Relaxed structures: Ba2ScBiO6

In Ba2ScBiO6, every Ba atom was replaced by Ca or Pb. Each began in the structure of Ba2ScBiO6, and the atoms and the lattice relaxed within its symmetry.

Ba2ScBiO6 (Fm-3m), relaxed in WC (GPAW):
{"group": "Fm-3m", "cell": {"a": 8.355}, "sites": [["Ba", "8c", 0.25, 0.25, 0.25], ["Bi", "4a", 0, 0, 0], ["O", "24e", 0, 0, 0.2507], ["Sc", "4b", 0, 0, 0.5]]}

Ba2ScBiO6 (Fm-3m), relaxed in vdW-DF3-opt1 (Quantum ESPRESSO):
{"group": "Fm-3m", "cell": {"a": 8.378}, "sites": [["Ba", "8c", 0.25, 0.25, 0.25], ["Bi", "4a", 0, 0, 0], ["O", "24e", 0, 0, 0.2517], ["Sc", "4b", 0, 0, 0.5]]}

Ba2ScBiO6 (Fm-3m), relaxed in TPSS (VASP):
{"group": "Fm-3m", "cell": {"a": 8.424}, "sites": [["Ba", "8c", 0.25, 0.25, 0.25], ["Bi", "4a", 0, 0, 0], ["O", "24e", 0, 0, 0.2509], ["Sc", "4b", 0, 0, 0.5]]}

Ba2ScBiO6 (Fm-3m), relaxed in LDA (SIESTA):
{"group": "Fm-3m", "cell": {"a": 8.311}, "sites": [["Ba", "8c", 0.25, 0.25, 0.25], ["Bi", "4a", 0, 0, 0], ["O", "24e", 0, 0, 0.2532], ["Sc", "4b", 0, 0, 0.5]]}

Ca2ScBiO6 (Fm-3m), unstable to distortion according to a learned potential, relaxed in vdW-DF3-opt1 (Quantum ESPRESSO):
{"group": "Fm-3m", "cell": {"a": 8.159}, "sites": [["Bi", "4a", 0, 0, 0], ["Ca", "8c", 0.25, 0.25, 0.25], ["O", "24e", 0, 0, 0.252], ["Sc", "4b", 0, 0, 0.5]]}

Ca2ScBiO6 (Fm-3m), unstable to distortion according to a learned potential, relaxed in TPSS (VASP):
{"group": "Fm-3m", "cell": {"a": 8.226}, "sites": [["Bi", "4a", 0, 0, 0], ["Ca", "8c", 0.25, 0.25, 0.25], ["O", "24e", 0, 0, 0.2512], ["Sc", "4b", 0, 0, 0.5]]}

Ca2ScBiO6 (Fm-3m), unstable to distortion according to a learned potential, relaxed in LDA (SIESTA):
{"group": "Fm-3m", "cell": {"a": 8.105}, "sites": [["Bi", "4a", 0, 0, 0], ["Ca", "8c", 0.25, 0.25, 0.25], ["O", "24e", 0, 0, 0.2534], ["Sc", "4b", 0, 0, 0.5]]}

Pb2ScBiO6 (Fm-3m), unstable to distortion according to a learned potential, relaxed in WC (GPAW):
{"group": "Fm-3m", "cell": {"a": 8.244}, "sites": [["Bi", "4a", 0, 0, 0], ["O", "24e", 0, 0, 0.2508], ["Pb", "8c", 0.25, 0.25, 0.25], ["Sc", "4b", 0, 0, 0.5]]}

Pb2ScBiO6 (Fm-3m), unstable to distortion according to a learned potential, relaxed in vdW-DF3-opt1 (Quantum ESPRESSO):
{"group": "Fm-3m", "cell": {"a": 8.275}, "sites": [["Bi", "4a", 0, 0, 0], ["O", "24e", 0, 0, 0.2516], ["Pb", "8c", 0.25, 0.25, 0.25], ["Sc", "4b", 0, 0, 0.5]]}

Pb2ScBiO6 (Fm-3m), unstable to distortion according to a learned potential, relaxed in TPSS (VASP):
{"group": "Fm-3m", "cell": {"a": 8.32}, "sites": [["Bi", "4a", 0, 0, 0], ["O", "24e", 0, 0, 0.2509], ["Pb", "8c", 0.25, 0.25, 0.25], ["Sc", "4b", 0, 0, 0.5]]}

Pb2ScBiO6 (Fm-3m), unstable to distortion according to a learned potential, relaxed in LDA (SIESTA):
{"group": "Fm-3m", "cell": {"a": 8.223}, "sites": [["Bi", "4a", 0, 0, 0], ["O", "24e", 0, 0, 0.2531], ["Pb", "8c", 0.25, 0.25, 0.25], ["Sc", "4b", 0, 0, 0.5]]}

Pb2ScBiO6 (Fm-3m), held on the lattice of Ba2ScBiO6, relaxed in WC (GPAW):
{"group": "Fm-3m", "cell": {"a": 8.355}, "sites": [["Bi", "4a", 0, 0, 0], ["O", "24e", 0, 0, 0.2504], ["Pb", "8c", 0.25, 0.25, 0.25], ["Sc", "4b", 0, 0, 0.5]]}

Pb2ScBiO6 (Fm-3m), held on the lattice of Ba2ScBiO6, relaxed in vdW-DF3-opt1 (Quantum ESPRESSO):
{"group": "Fm-3m", "cell": {"a": 8.377}, "sites": [["Bi", "4a", 0, 0, 0], ["O", "24e", 0, 0, 0.2513], ["Pb", "8c", 0.25, 0.25, 0.25], ["Sc", "4b", 0, 0, 0.5]]}

Pb2ScBiO6 (Fm-3m), held on the lattice of Ba2ScBiO6, relaxed in TPSS (VASP):
{"group": "Fm-3m", "cell": {"a": 8.425}, "sites": [["Bi", "4a", 0, 0, 0], ["O", "24e", 0, 0, 0.2505], ["Pb", "8c", 0.25, 0.25, 0.25], ["Sc", "4b", 0, 0, 0.5]]}

Pb2ScBiO6 (Fm-3m), held on the lattice of Ba2ScBiO6, relaxed in LDA (SIESTA):
{"group": "Fm-3m", "cell": {"a": 8.31}, "sites": [["Bi", "4a", 0, 0, 0], ["O", "24e", 0, 0, 0.2529], ["Pb", "8c", 0.25, 0.25, 0.25], ["Sc", "4b", 0, 0, 0.5]]}
